Relaxed structures: Pb2La2ZnW2O12

In Pb2La2ZnW2O12, every La atom was replaced by Y, Nd or Lu. Each began in the structure of Pb2La2ZnW2O12, and the atoms and the lattice relaxed within its symmetry.

Pb2La2ZnW2O12 (R-3), relaxed in PBEsol (VASP):
{"group": "R-3", "cell": {"a": 5.648, "c": 26.713}, "sites": [["La", "6c", 0, 0, 0.2911], ["O", "18f", 0.0045, 0.4394, 0.1194], ["O", "18f", 0.0319, 0.4419, 0.2951], ["Pb", "6c", 0, 0, 0.1431], ["W", "6c", 0, 0, 0.4188], ["Zn", "3a", 0, 0, 0]]}

Pb2Lu2ZnW2O12 (R-3), held on the lattice of Pb2La2ZnW2O12, relaxed in PBEsol (VASP):
{"group": "R-3", "cell": {"a": 5.648, "c": 26.713}, "sites": [["Lu", "6c", 0, 0, 0.2987], ["O", "18f", 0.0072, 0.4274, 0.1165], ["O", "18f", 0.0402, 0.2894, 0.6318], ["Pb", "6c", 0, 0, 0.1464], ["W", "6c", 0, 0, 0.4169], ["Zn", "3a", 0, 0, 0]]}
